Relaxed structures: Sr3ZrHf2O9

Biaxial strain was applied to Sr3ZrHf2O9 in the (001) plane. Positive strain is tensile. The atoms and the rest of the lattice relaxed, so that the only stress is the imposed one.

Sr3ZrHf2O9 (P4/mmm), -3% biaxial strain in the (001) plane, relaxed in PBEsol:
{"group": "P4/mmm", "cell": {"a": 3.99, "c": 12.513}, "sites": [["Hf", "2g", 0, 0, 0.3338], ["O", "1b", 0, 0, 0.5], ["O", "2f", 0, 0.5, 0], ["O", "2g", 0, 0, 0.1677], ["O", "4i", 0, 0.5, 0.3338], ["Sr", "1d", 0.5, 0.5, 0.5], ["Sr", "2h", 0.5, 0.5, 0.1678], ["Zr", "1a", 0, 0, 0]]}

Sr3ZrHf2O9 (P4/mmm), -1.5% biaxial strain in the (001) plane, relaxed in PBEsol:
{"group": "P4/mmm", "cell": {"a": 4.052, "c": 12.423}, "sites": [["Hf", "2g", 0, 0, 0.3338], ["O", "1b", 0, 0, 0.5], ["O", "2f", 0, 0.5, 0], ["O", "2g", 0, 0, 0.1676], ["O", "4i", 0, 0.5, 0.3337], ["Sr", "1d", 0.5, 0.5, 0.5], ["Sr", "2h", 0.5, 0.5, 0.1676], ["Zr", "1a", 0, 0, 0]]}

Sr3ZrHf2O9 (P4/mmm), +1.5% biaxial strain in the (001) plane, relaxed in PBEsol:
{"group": "P4/mmm", "cell": {"a": 4.175, "c": 12.269}, "sites": [["Hf", "2g", 0, 0, 0.3337], ["O", "1b", 0, 0, 0.5], ["O", "2f", 0, 0.5, 0], ["O", "2g", 0, 0, 0.1675], ["O", "4i", 0, 0.5, 0.3337], ["Sr", "1d", 0.5, 0.5, 0.5], ["Sr", "2h", 0.5, 0.5, 0.1673], ["Zr", "1a", 0, 0, 0]]}

Sr3ZrHf2O9 (P4/mmm), +3% biaxial strain in the (001) plane, relaxed in PBEsol:
{"group": "P4/mmm", "cell": {"a": 4.237, "c": 12.202}, "sites": [["Hf", "2g", 0, 0, 0.3337], ["O", "1b", 0, 0, 0.5], ["O", "2f", 0, 0.5, 0], ["O", "2g", 0, 0, 0.1674], ["O", "4i", 0, 0.5, 0.3337], ["Sr", "1d", 0.5, 0.5, 0.5], ["Sr", "2h", 0.5, 0.5, 0.1672], ["Zr", "1a", 0, 0, 0]]}

Sr3ZrHf2O9 (P4/mmm), +3% biaxial strain in the (001) plane, other dimensions held, relaxed in PBEsol:
{"group": "P4/mmm", "cell": {"a": 4.237, "c": 12.343}, "sites": [["Hf", "2g", 0, 0, 0.3337], ["O", "1b", 0, 0, 0.5], ["O", "2f", 0, 0.5, 0], ["O", "2g", 0, 0, 0.1675], ["O", "4i", 0, 0.5, 0.3337], ["Sr", "1d", 0.5, 0.5, 0.5], ["Sr", "2h", 0.5, 0.5, 0.1673], ["Zr", "1a", 0, 0, 0]]}
